Relaxed structures: Mg2PbZnTe4

In Mg2PbZnTe4, every Te atom was replaced by S or Se. Each began in the structure of Mg2PbZnTe4, and the atoms and the lattice relaxed within its symmetry.

Mg2PbZnTe4 (Pm), relaxed in LDA (GPAW):
{"group": "Pm", "cell": {"a": 7.387, "b": 4.431, "c": 8.524, "beta": 115.34}, "sites": [["Mg", "1a", 0.4712, 0, 0.7336], ["Mg", "1b", 0.0331, 0.5, 0.2536], ["Pb", "1a", 0.5634, 0, 0.1991], ["Te", "1a", 0.1693, 0, 0.843], ["Te", "1a", 0.2818, 0, 0.368], ["Te", "1b", 0.7143, 0.5, 0.9041], ["Te", "1b", 0.7987, 0.5, 0.4319], ["Zn", "1b", 0.9683, 0.5, 0.7667]]}

Mg2PbZnTe4 (Pm), relaxed in SCAN (GPAW):
{"group": "Pm", "cell": {"a": 7.582, "b": 4.51, "c": 8.667, "beta": 114.84}, "sites": [["Mg", "1a", 0.7404, 0, 0.2616], ["Mg", "1b", 0.7724, 0.5, 0.7475], ["Pb", "1a", 0.3368, 0, 0.789], ["Te", "1a", 0.3395, 0, 0.1636], ["Te", "1a", 0.8997, 0, 0.627], ["Te", "1b", 0.3691, 0.5, 0.5709], ["Te", "1b", 0.8291, 0.5, 0.1032], ["Zn", "1b", 0.2131, 0.5, 0.2373]]}

Mg2PbZnS4 (Pm), unstable to distortion according to a learned potential, relaxed in PBEsol (VASP):
{"group": "Pm", "cell": {"a": 6.669, "b": 3.998, "c": 7.701, "beta": 115.16}, "sites": [["Mg", "1a", 0.741, 0, 0.2638], ["Mg", "1b", 0.7756, 0.5, 0.7477], ["Pb", "1a", 0.3426, 0, 0.7907], ["S", "1a", 0.3388, 0, 0.1669], ["S", "1a", 0.8936, 0, 0.6254], ["S", "1b", 0.3728, 0.5, 0.5673], ["S", "1b", 0.8231, 0.5, 0.1015], ["Zn", "1b", 0.2124, 0.5, 0.2368]]}

Mg2PbZnS4 (Pm), unstable to distortion according to a learned potential, relaxed in r2SCAN (VASP):
{"group": "Pm", "cell": {"a": 6.739, "b": 4.015, "c": 7.718, "beta": 114.59}, "sites": [["Mg", "1a", 0.7417, 0, 0.2621], ["Mg", "1b", 0.7709, 0.5, 0.7458], ["Pb", "1a", 0.3319, 0, 0.7867], ["S", "1a", 0.3463, 0, 0.1716], ["S", "1a", 0.8882, 0, 0.6236], ["S", "1b", 0.3747, 0.5, 0.5686], ["S", "1b", 0.83, 0.5, 0.1038], ["Zn", "1b", 0.2164, 0.5, 0.238]]}

Mg2PbZnS4 (Pm), unstable to distortion according to a learned potential, relaxed in LDA (GPAW):
{"group": "Pm", "cell": {"a": 6.582, "b": 3.947, "c": 7.636, "beta": 115.43}, "sites": [["Mg", "1a", 0.7407, 0, 0.2643], ["Mg", "1b", 0.7772, 0.5, 0.7489], ["Pb", "1a", 0.347, 0, 0.7923], ["S", "1a", 0.3358, 0, 0.1657], ["S", "1a", 0.8956, 0, 0.626], ["S", "1b", 0.3714, 0.5, 0.5656], ["S", "1b", 0.8214, 0.5, 0.101], ["Zn", "1b", 0.2109, 0.5, 0.2362]]}

Mg2PbZnSe4 (Pm), unstable to distortion according to a learned potential, relaxed in HSE06 (VASP):
{"group": "Pm", "cell": {"a": 7.073, "b": 4.225, "c": 8.077, "beta": 114.41}, "sites": [["Mg", "1a", 0.7409, 0, 0.2607], ["Mg", "1b", 0.7707, 0.5, 0.7446], ["Pb", "1a", 0.331, 0, 0.7868], ["Se", "1a", 0.3462, 0, 0.1687], ["Se", "1a", 0.8911, 0, 0.6238], ["Se", "1b", 0.3748, 0.5, 0.5729], ["Se", "1b", 0.8291, 0.5, 0.1033], ["Zn", "1b", 0.2161, 0.5, 0.2391]]}

Mg2PbZnSe4 (Pm), unstable to distortion according to a learned potential, relaxed in PBEsol (VASP):
{"group": "Pm", "cell": {"a": 6.966, "b": 4.192, "c": 8.059, "beta": 115.33}, "sites": [["Mg", "1a", 0.7407, 0, 0.2652], ["Mg", "1b", 0.7769, 0.5, 0.7464], ["Pb", "1a", 0.3505, 0, 0.7946], ["Se", "1a", 0.335, 0, 0.1629], ["Se", "1a", 0.9003, 0, 0.6277], ["Se", "1b", 0.3709, 0.5, 0.5685], ["Se", "1b", 0.8173, 0.5, 0.0992], ["Zn", "1b", 0.2082, 0.5, 0.2354]]}

Mg2PbZnSe4 (Pm), unstable to distortion according to a learned potential, relaxed in r2SCAN (VASP):
{"group": "Pm", "cell": {"a": 7.053, "b": 4.208, "c": 8.08, "beta": 114.65}, "sites": [["Mg", "1a", 0.7418, 0, 0.262], ["Mg", "1b", 0.7714, 0.5, 0.7456], ["Pb", "1a", 0.3337, 0, 0.7882], ["Se", "1a", 0.3447, 0, 0.1683], ["Se", "1a", 0.891, 0, 0.6242], ["Se", "1b", 0.3735, 0.5, 0.5704], ["Se", "1b", 0.8283, 0.5, 0.103], ["Zn", "1b", 0.2156, 0.5, 0.2383]]}

Mg2PbZnSe4 (Pm), unstable to distortion according to a learned potential, relaxed in LDA (GPAW):
{"group": "Pm", "cell": {"a": 6.874, "b": 4.137, "c": 7.977, "beta": 115.5}, "sites": [["Mg", "1a", 0.4743, 0, 0.7345], ["Mg", "1b", 0.0312, 0.5, 0.2522], ["Pb", "1a", 0.5586, 0, 0.2041], ["Se", "1a", 0.1702, 0, 0.8383], ["Se", "1a", 0.2741, 0, 0.3718], ["Se", "1b", 0.7167, 0.5, 0.9012], ["Se", "1b", 0.8033, 0.5, 0.4328], ["Zn", "1b", 0.9715, 0.5, 0.765]]}

Mg2PbZnSe4 (Pm), unstable to distortion according to a learned potential, relaxed in SCAN (GPAW):
{"group": "Pm", "cell": {"a": 7.036, "b": 4.196, "c": 8.063, "beta": 114.65}, "sites": [["Mg", "1a", 0.7405, 0, 0.2613], ["Mg", "1b", 0.7734, 0.5, 0.7476], ["Pb", "1a", 0.3339, 0, 0.7872], ["Se", "1a", 0.3425, 0, 0.1676], ["Se", "1a", 0.8923, 0, 0.6244], ["Se", "1b", 0.3741, 0.5, 0.5701], ["Se", "1b", 0.8288, 0.5, 0.1037], ["Zn", "1b", 0.2145, 0.5, 0.2381]]}
